Relaxed structures: VCoSi

In VCoSi, one Si atom in 8 was replaced by Zn, Ge or Sn. All runs used one cell of 24 atoms, in which the atoms and the lattice relaxed.

Zn substituting for Si in VCoSi (F-43m), 1 in 8, spin-polarized, relaxed in PBE (VASP):
{"group": "F-43m", "cell": {"a": 10.871}, "sites": [["Co", "16e", 0.1216, 0.1216, 0.6216], ["Co", "16e", 0.1253, 0.1253, 0.1253], ["Si", "4c", 0.25, 0.25, 0.25], ["Si", "24f", 0, 0, 0.2485], ["V", "4a", 0, 0, 0], ["V", "4b", 0, 0, 0.5], ["V", "24g", 0.0016, 0.25, 0.25], ["Zn", "4d", 0.25, 0.25, 0.75]]}

Ge substituting for Si in VCoSi (F-43m), 1 in 8, relaxed in PBE (VASP):
{"group": "F-43m", "cell": {"a": 10.858}, "sites": [["Co", "16e", 0.1234, 0.1234, 0.6234], ["Co", "16e", 0.1251, 0.1251, 0.1251], ["Ge", "4d", 0.25, 0.25, 0.75], ["Si", "4c", 0.25, 0.25, 0.25], ["Si", "24f", 0, 0, 0.2501], ["V", "4a", 0, 0, 0], ["V", "4b", 0, 0, 0.5], ["V", "24g", 0.001, 0.25, 0.25]]}

Sn substituting for Si in VCoSi (F-43m), 1 in 8, relaxed in PBE (VASP):
{"group": "F-43m", "cell": {"a": 10.936}, "sites": [["Co", "16e", 0.1202, 0.1202, 0.6202], ["Co", "16e", 0.1254, 0.1254, 0.1254], ["Si", "4c", 0.25, 0.25, 0.25], ["Si", "24f", 0, 0, 0.2502], ["Sn", "4d", 0.25, 0.25, 0.75], ["V", "4a", 0, 0, 0], ["V", "4b", 0, 0, 0.5], ["V", "24g", 0.005, 0.25, 0.25]]}
